MgScZn3 (Cmcm)

The starting structure is a calculated one from the Alexandria database (agm003729260).

Structure relaxed by r2SCAN in our DFT code. Also run on that structure: the hybrid HSE06 (our DFT code). Relaxed separately: PBEsol (our DFT code) and the machine-learned potential MACE-MPA-0.

Computing times, on virtual CPUs of a shared AMD EPYC server
Method | k-points | One run
r2SCAN (our DFT code) | 10×8×10 | 3 min on 1 CPU
r2SCAN (VASP) | 10×8×10 | not given
PBEsol (our DFT code) | 10×8×10 | 1.8 min on 1 CPU
OFR2 (VASP) | 10×8×10 | not given
r2SCAN+rVV10 (our DFT code) | 10×8×10 | 1.8 min on 2 CPUs
HSE06 (our DFT code) | 10×8×10 | 3 min on 16 CPUs
MACE-MPA-0 | n/a | under 1 s on 1 CPU
One run is the wall time to compute the 10-atom cell from scratch, at fixed geometry with those k-points, plus any analysis of its bands, orbitals and charges, which differs between methods.

HSE06 tends to make a metal's bands too wide and its moments too large, so a GGA is often nearer to measurement. The density of states is a broadened average over interpolated bands, and can be 20% or more from the value at the Fermi level itself.

Property | r2SCAN | HSE06 | PBEsol | MACE-MPA-0
Formation energy (eV/atom) | −0.288 | n/a | −0.265 | −0.264
Volume per atom (Å³) | 17.36 | n/a | 17.02 | 17.73
Bulk modulus (GPa) | n/a | n/a | 73 | 62
Density of states at E_F (states/eV per atom) | 0.49 | 0.40 | 0.55 | n/a
Shear modulus (GPa) | n/a | n/a | 44 | 39
Debye temperature from elasticity (K) | n/a | n/a | 375 | 356
Highest phonon at Γ (cm⁻¹) | n/a | n/a | 251 | 220

It has no band gap in r2SCAN, and the states at the Fermi level are mainly Sc d and Zn p. It has none in HSE06 either.

At 0 K, PBEsol finds no imaginary vibration at the zone centre, though MACE-MPA-0 finds it unstable, with imaginary vibration in a supercell of 80 atoms (down to 35i cm⁻¹).

{"space_group": "Cmcm (No. 63)", "abc_angstrom": [3.172, 25.205, 4.342], "angles": [90, 90, 90], "sites": [["Mg", "4c", 0, 0.2148, 0.25], ["Sc", "4c", 0, 0.0739, 0.75], ["Zn", "4c", 0, 0.622, 0.25], ["Zn", "4c", 0, 0.524, 0.25], ["Zn", "4c", 0, 0.3276, 0.25]]}